Crystal record: Au2PbSnTe4 (I-4)

This crystal was derived from Cu2PbSnTe4 (I-4; itself made from LiGaTe2 by substitution) by replacing Cu by Au.

Method
We optimised the atoms and lattice with plane-wave PBEsol in VASP, keeping the symmetry. We then ran MS2 (VASP) on the result. For comparison we relaxed it with the machine-learned potential PET-OMAD-S.

Computing times, on virtual CPUs of a shared server
Method | k-points | One run
PBEsol (VASP) | 8×8×8 | 2.6 min on 6 CPUs
MS2 (VASP) | 8×8×8 | 6.9 min on 12 CPUs
PET-OMAD-S | n/a | under 1 s on 1 CPU
One run is the wall time to compute the 8-atom cell from scratch, at fixed geometry with those k-points, plus any analysis of its bands, orbitals and charges, which differs between methods.

A machine-learned potential finds that this structure, once disturbed, distorts and gains at least 14 meV per atom. The density of states is a broadened average over interpolated bands, and can be 20% or more from the value at the Fermi level itself. The orbitals' densities at the program's own Fermi level add up to more than the PBEsol density of states. Two such values in three are over 10% too low, and some by half.

Structure
The crystal is tetragonal (I-4). Its primitive cell in extended XYZ format, in Å:
8
Lattice="6.6534 -3.2465 -3.2465 6.6534 3.2465 3.2465 -6.6534 -3.2465 3.2465" pbc="T T T"
Au 6.653 0 0
Au 3.327 0 3.247
Sn 0 0 0
Te 5.101 -1.4 1.751
Te 1.553 -1.496 4.646
Te 8.206 -1.751 -1.4
Te -1.553 -1.847 1.496
Pb 3.327 -3.247 0

Stability
At 0 K, local-orbital PBEsol in the program CP2K finds a vibration that is very soft or unstable.

Properties
Formation energy (eV/atom): PBEsol gives −0.018, PET-OMAD-S gives −0.004
Volume per atom (Å³): PBEsol gives 35.06, PET-OMAD-S gives 35.27
Density of states at E_F (states/eV per atom): PBEsol gives 0.28, MS2 gives 0.21
Highest phonon at Γ (cm⁻¹): PET-OMAD-S gives 155

It has no band gap in PBEsol.